Relaxed structures: AuAlS2

In AuAlS2, every Al atom was replaced by Sc, Ga or In. Each began in the structure of AuAlS2, and the atoms and the lattice relaxed within its symmetry.

AuAlS2 (R-3m), relaxed in HSE06 (VASP):
{"group": "R-3m", "cell": {"a": 3.545, "c": 21.385}, "sites": [["Al", "3b", 0, 0, 0.5], ["Au", "3a", 0, 0, 0], ["S", "6c", 0, 0, 0.1076]]}

AuGaS2 (R-3m), relaxed in HSE06 (VASP):
{"group": "R-3m", "cell": {"a": 3.612, "c": 21.454}, "sites": [["Au", "3a", 0, 0, 0], ["Ga", "3b", 0, 0, 0.5], ["S", "6c", 0, 0, 0.1068]]}

AuInS2 (R-3m), relaxed in HSE06 (VASP):
{"group": "R-3m", "cell": {"a": 3.899, "c": 21.829}, "sites": [["Au", "3a", 0, 0, 0], ["In", "3b", 0, 0, 0.5], ["S", "6c", 0, 0, 0.1047]]}

AuGaS2 (R-3m), held on the lattice of AuAlS2, relaxed in HSE06 (VASP):
{"group": "R-3m", "cell": {"a": 3.545, "c": 21.385}, "sites": [["Au", "3a", 0, 0, 0], ["Ga", "3b", 0, 0, 0.5], ["S", "6c", 0, 0, 0.1065]]}
